Relaxed structures: Hf2Zr2SSe7

One point defect at a time was put into Hf2Zr2SSe7: S vacancy; Se vacancy (site 5 of 7); Hf interstitial. The perfect cell has 48 atoms. Its lattice was held, and the atoms relaxed.

Hf2Zr2SSe7 (P3m1), relaxed in r2SCAN+rVV10:
{"group": "P3m1", "cell": {"a": 3.757, "c": 24.617}, "sites": [["Hf", "1b", "1/3", "2/3", 0.5006], ["Hf", "1b", "1/3", "2/3", 0.7526], ["S", "1a", 0, 0, 0.9393], ["Se", "1a", 0, 0, 0.1842], ["Se", "1a", 0, 0, 0.4374], ["Se", "1a", 0, 0, 0.6894], ["Se", "1c", "2/3", "1/3", 0.0605], ["Se", "1c", "2/3", "1/3", 0.3128], ["Se", "1c", "2/3", "1/3", 0.5638], ["Se", "1c", "2/3", "1/3", 0.8158], ["Zr", "1b", "1/3", "2/3", 0.2485], ["Zr", "1b", "1/3", "2/3", 0.9952]]}

A neutral S vacancy in Hf2Zr2SSe7 (P3m1), 48-atom cell, spin-polarized, relaxed in r2SCAN+D3(BJ):
{"group": "P3m1", "cell": {"a": 7.51, "c": 24.587}, "sites": [["Hf", "1c", "2/3", "1/3", 0.2457], ["Hf", "1c", "2/3", "1/3", 0.4995], ["Hf", "3d", 0.1667, 0.3333, 0.4995], ["Hf", "3d", 0.1668, 0.3336, 0.247], ["S", "3d", 0.0023, 0.5012, 0.0614], ["Se", "1a", 0, 0, 0.3101], ["Se", "1a", 0, 0, 0.5627], ["Se", "1a", 0, 0, 0.8164], ["Se", "1b", "1/3", "2/3", 0.1838], ["Se", "1b", "1/3", "2/3", 0.4362], ["Se", "1b", "1/3", "2/3", 0.6879], ["Se", "1b", "1/3", "2/3", 0.937], ["Se", "3d", 0.0001, 0.5, 0.5627], ["Se", "3d", 0.3295, 0.1647, 0.9412], ["Se", "3d", 0.3315, 0.1658, 0.1831], ["Se", "3d", 0.3332, 0.1666, 0.6878], ["Se", "3d", 0.3334, 0.1667, 0.4362], ["Se", "3d", 0.5001, 0.0003, 0.8165], ["Se", "3d", 0.5008, 0.0015, 0.3097], ["Zr", "1c", "2/3", "1/3", 0.005], ["Zr", "1c", "2/3", "1/3", 0.752], ["Zr", "3d", 0.1666, 0.3332, 0.7521], ["Zr", "3d", 0.1725, 0.345, 0.0037]]}

A neutral S vacancy in Hf2Zr2SSe7 (P3m1), 48-atom cell, spin-polarized, relaxed in rVV10:
{"group": "P3m1", "cell": {"a": 7.589, "c": 24.579}, "sites": [["Hf", "1c", "2/3", "1/3", 0.2451], ["Hf", "1c", "2/3", "1/3", 0.4994], ["Hf", "3d", 0.1667, 0.3333, 0.4994], ["Hf", "3d", 0.1669, 0.3337, 0.2469], ["S", "3d", 0.0022, 0.5011, 0.0624], ["Se", "1a", 0, 0, 0.3114], ["Se", "1a", 0, 0, 0.564], ["Se", "1a", 0, 0, 0.8178], ["Se", "1b", "1/3", "2/3", 0.1824], ["Se", "1b", "1/3", "2/3", 0.4347], ["Se", "1b", "1/3", "2/3", 0.6868], ["Se", "1b", "1/3", "2/3", 0.9356], ["Se", "3d", 0.0001, 0.5, 0.564], ["Se", "3d", 0.3284, 0.1642, 0.9407], ["Se", "3d", 0.331, 0.1655, 0.1815], ["Se", "3d", 0.3332, 0.1666, 0.6867], ["Se", "3d", 0.3334, 0.1667, 0.4348], ["Se", "3d", 0.5002, 0.0004, 0.8179], ["Se", "3d", 0.501, 0.0019, 0.3108], ["Zr", "1c", "2/3", "1/3", 0.0054], ["Zr", "1c", "2/3", "1/3", 0.752], ["Zr", "3d", 0.1666, 0.3332, 0.7522], ["Zr", "3d", 0.1737, 0.3473, 0.0042]]}

A neutral S vacancy in Hf2Zr2SSe7 (P3m1), 48-atom cell, spin-polarized, relaxed in r2SCAN+rVV10 (doubtful):
{"group": "P3m1", "cell": {"a": 7.514, "c": 24.617}, "sites": [["Hf", "1c", "2/3", "1/3", 0.2461], ["Hf", "1c", "2/3", "1/3", 0.4994], ["Hf", "3d", 0.1667, 0.3333, 0.4994], ["Hf", "3d", 0.1668, 0.3335, 0.2472], ["S", "3d", 0.0027, 0.5013, 0.0616], ["Se", "1a", 0, 0, 0.3104], ["Se", "1a", 0, 0, 0.5626], ["Se", "1a", 0, 0, 0.8162], ["Se", "1b", "1/3", "2/3", 0.184], ["Se", "1b", "1/3", "2/3", 0.4361], ["Se", "1b", "1/3", "2/3", 0.6876], ["Se", "1b", "1/3", "2/3", 0.9375], ["Se", "3d", 0.0001, 0.5, 0.5626], ["Se", "3d", 0.331, 0.1655, 0.941], ["Se", "3d", 0.3317, 0.1658, 0.1834], ["Se", "3d", 0.3333, 0.1667, 0.6876], ["Se", "3d", 0.3334, 0.1667, 0.4361], ["Se", "3d", 0.5001, 0.0002, 0.8163], ["Se", "3d", 0.5007, 0.0014, 0.31], ["Zr", "1c", "2/3", "1/3", 0.0061], ["Zr", "1c", "2/3", "1/3", 0.7518], ["Zr", "3d", 0.1666, 0.3332, 0.7519], ["Zr", "3d", 0.172, 0.344, 0.0033]]}

A neutral Se vacancy (site 5 of 7) in Hf2Zr2SSe7 (P3m1), 48-atom cell, spin-polarized, relaxed in r2SCAN+D3(BJ):
{"group": "P3m1", "cell": {"a": 7.51, "c": 24.587}, "sites": [["Hf", "1c", "2/3", "1/3", 0.2483], ["Hf", "1c", "2/3", "1/3", 0.4986], ["Hf", "3d", 0.1667, 0.3334, 0.4995], ["Hf", "3d", 0.171, 0.342, 0.2458], ["S", "1a", 0, 0, 0.0611], ["S", "3d", 0.5001, 0.0001, 0.0612], ["Se", "1a", 0, 0, 0.5626], ["Se", "1a", 0, 0, 0.8159], ["Se", "1b", "1/3", "2/3", 0.1818], ["Se", "1b", "1/3", "2/3", 0.4361], ["Se", "1b", "1/3", "2/3", 0.6872], ["Se", "1b", "1/3", "2/3", 0.9398], ["Se", "3d", 0, 0.5, 0.8159], ["Se", "3d", 0.0033, 0.5017, 0.311], ["Se", "3d", 0.3306, 0.1653, 0.1853], ["Se", "3d", 0.332, 0.166, 0.4356], ["Se", "3d", 0.3334, 0.1667, 0.9397], ["Se", "3d", 0.3334, 0.1667, 0.6873], ["Se", "3d", 0.5005, 0.001, 0.5623], ["Zr", "1c", "2/3", "1/3", 0.0049], ["Zr", "1c", "2/3", "1/3", 0.7517], ["Zr", "3d", 0.1666, 0.3332, 0.0049], ["Zr", "3d", 0.1667, 0.3333, 0.7516]]}

A neutral Se vacancy (site 5 of 7) in Hf2Zr2SSe7 (P3m1), 48-atom cell, spin-polarized, relaxed in rVV10:
{"group": "P3m1", "cell": {"a": 7.589, "c": 24.579}, "sites": [["Hf", "1c", "2/3", "1/3", 0.2486], ["Hf", "1c", "2/3", "1/3", 0.498], ["Hf", "3d", 0.1667, 0.3334, 0.4992], ["Hf", "3d", 0.1709, 0.3418, 0.246], ["S", "1a", 0, 0, 0.0622], ["S", "3d", 0.5001, 0.0001, 0.0623], ["Se", "1a", 0, 0, 0.5637], ["Se", "1a", 0, 0, 0.8171], ["Se", "1b", "1/3", "2/3", 0.1807], ["Se", "1b", "1/3", "2/3", 0.4346], ["Se", "1b", "1/3", "2/3", 0.686], ["Se", "1b", "1/3", "2/3", 0.939], ["Se", "3d", 0.0001, 0.5, 0.8171], ["Se", "3d", 0.0033, 0.5017, 0.3124], ["Se", "3d", 0.3306, 0.1653, 0.1842], ["Se", "3d", 0.3315, 0.1658, 0.4339], ["Se", "3d", 0.3334, 0.1667, 0.6861], ["Se", "3d", 0.3334, 0.1667, 0.9389], ["Se", "3d", 0.5007, 0.0013, 0.5632], ["Zr", "1c", "2/3", "1/3", 0.0056], ["Zr", "1c", "2/3", "1/3", 0.7517], ["Zr", "3d", 0.1666, 0.3331, 0.0054], ["Zr", "3d", 0.1667, 0.3334, 0.7516]]}

A neutral Se vacancy (site 5 of 7) in Hf2Zr2SSe7 (P3m1), 48-atom cell, spin-polarized, relaxed in r2SCAN+rVV10:
{"group": "P3m1", "cell": {"a": 7.514, "c": 24.617}, "sites": [["Hf", "1c", "2/3", "1/3", 0.2484], ["Hf", "1c", "2/3", "1/3", 0.4985], ["Hf", "3d", 0.1667, 0.3334, 0.4993], ["Hf", "3d", 0.171, 0.3421, 0.246], ["S", "1a", 0, 0, 0.0613], ["S", "3d", 0.5001, 0.0001, 0.0614], ["Se", "1a", 0, 0, 0.5624], ["Se", "1a", 0, 0, 0.8158], ["Se", "1b", "1/3", "2/3", 0.182], ["Se", "1b", "1/3", "2/3", 0.436], ["Se", "1b", "1/3", "2/3", 0.687], ["Se", "1b", "1/3", "2/3", 0.9399], ["Se", "3d", 0, 0.5, 0.8158], ["Se", "3d", 0.0033, 0.5016, 0.3111], ["Se", "3d", 0.3307, 0.1653, 0.1855], ["Se", "3d", 0.332, 0.166, 0.4355], ["Se", "3d", 0.3334, 0.1667, 0.9398], ["Se", "3d", 0.3334, 0.1667, 0.6871], ["Se", "3d", 0.5005, 0.001, 0.5621], ["Zr", "1c", "2/3", "1/3", 0.005], ["Zr", "1c", "2/3", "1/3", 0.7515], ["Zr", "3d", 0.1666, 0.3332, 0.005], ["Zr", "3d", 0.1667, 0.3333, 0.7515]]}

A neutral Hf interstitial in Hf2Zr2SSe7 (P3m1), 48-atom cell, relaxed in r2SCAN+D3(BJ):
{"group": "P3m1", "cell": {"a": 7.51, "c": 24.587}, "sites": [["Hf", "1a", 0, 0, 0.2477], ["Hf", "1a", 0, 0, 0.3734], ["Hf", "1a", 0, 0, 0.4991], ["Hf", "3d", 0.0094, 0.5047, 0.2454], ["Hf", "3d", 0.5047, 0.0094, 0.5014], ["S", "1b", "1/3", "2/3", 0.0608], ["S", "3d", 0.3334, 0.1667, 0.0609], ["Se", "1b", "1/3", "2/3", 0.3114], ["Se", "1b", "1/3", "2/3", 0.5605], ["Se", "1b", "1/3", "2/3", 0.8158], ["Se", "1c", "2/3", "1/3", 0.1863], ["Se", "1c", "2/3", "1/3", 0.4354], ["Se", "1c", "2/3", "1/3", 0.6872], ["Se", "1c", "2/3", "1/3", 0.9394], ["Se", "3d", 0.166, 0.332, 0.183], ["Se", "3d", 0.1666, 0.3333, 0.9395], ["Se", "3d", 0.1668, 0.3335, 0.6871], ["Se", "3d", 0.1706, 0.3412, 0.4345], ["Se", "3d", 0.332, 0.166, 0.5638], ["Se", "3d", 0.3332, 0.1666, 0.8158], ["Se", "3d", 0.3412, 0.1706, 0.3123], ["Zr", "1a", 0, 0, 0.0047], ["Zr", "1a", 0, 0, 0.7515], ["Zr", "3d", 0.5, 0, 0.0047], ["Zr", "3d", 0.5, 0, 0.7516]]}

A neutral Hf interstitial in Hf2Zr2SSe7 (P3m1), 48-atom cell, relaxed in rVV10:
{"group": "P3m1", "cell": {"a": 7.589, "c": 24.579}, "sites": [["Hf", "1a", 0, 0, 0.2459], ["Hf", "1a", 0, 0, 0.3733], ["Hf", "1a", 0, 0, 0.5006], ["Hf", "3d", 0.0101, 0.5051, 0.2435], ["Hf", "3d", 0.5051, 0.0101, 0.503], ["S", "1b", "1/3", "2/3", 0.0611], ["S", "3d", 0.3335, 0.1667, 0.0612], ["Se", "1b", "1/3", "2/3", 0.3111], ["Se", "1b", "1/3", "2/3", 0.5632], ["Se", "1b", "1/3", "2/3", 0.8177], ["Se", "1c", "2/3", "1/3", 0.1834], ["Se", "1c", "2/3", "1/3", 0.4354], ["Se", "1c", "2/3", "1/3", 0.6867], ["Se", "1c", "2/3", "1/3", 0.938], ["Se", "3d", 0.1658, 0.3317, 0.1799], ["Se", "3d", 0.1666, 0.3332, 0.938], ["Se", "3d", 0.1668, 0.3336, 0.6866], ["Se", "3d", 0.1713, 0.3426, 0.4346], ["Se", "3d", 0.3317, 0.1659, 0.5667], ["Se", "3d", 0.3331, 0.1666, 0.8176], ["Se", "3d", 0.3426, 0.1713, 0.3119], ["Zr", "1a", 0, 0, 0.0046], ["Zr", "1a", 0, 0, 0.7522], ["Zr", "3d", 0.5, 0, 0.0046], ["Zr", "3d", 0.5, 0, 0.7524]]}

A neutral Hf interstitial in Hf2Zr2SSe7 (P3m1), 48-atom cell, relaxed in r2SCAN+rVV10:
{"group": "P3m1", "cell": {"a": 7.514, "c": 24.617}, "sites": [["Hf", "1a", 0, 0, 0.2478], ["Hf", "1a", 0, 0, 0.3734], ["Hf", "1a", 0, 0, 0.499], ["Hf", "3d", 0.0094, 0.5047, 0.2455], ["Hf", "3d", 0.5047, 0.0095, 0.5013], ["S", "1b", "1/3", "2/3", 0.0609], ["S", "3d", 0.3334, 0.1667, 0.0609], ["Se", "1b", "1/3", "2/3", 0.3115], ["Se", "1b", "1/3", "2/3", 0.5604], ["Se", "1b", "1/3", "2/3", 0.8157], ["Se", "1c", "2/3", "1/3", 0.1865], ["Se", "1c", "2/3", "1/3", 0.4353], ["Se", "1c", "2/3", "1/3", 0.6871], ["Se", "1c", "2/3", "1/3", 0.9395], ["Se", "3d", 0.166, 0.332, 0.1831], ["Se", "3d", 0.1666, 0.3333, 0.9395], ["Se", "3d", 0.1667, 0.3335, 0.687], ["Se", "3d", 0.1706, 0.3412, 0.4344], ["Se", "3d", 0.332, 0.166, 0.5637], ["Se", "3d", 0.3332, 0.1666, 0.8157], ["Se", "3d", 0.3412, 0.1706, 0.3124], ["Zr", "1a", 0, 0, 0.0047], ["Zr", "1a", 0, 0, 0.7514], ["Zr", "3d", 0.5, 0, 0.0048], ["Zr", "3d", 0.5, 0, 0.7515]]}
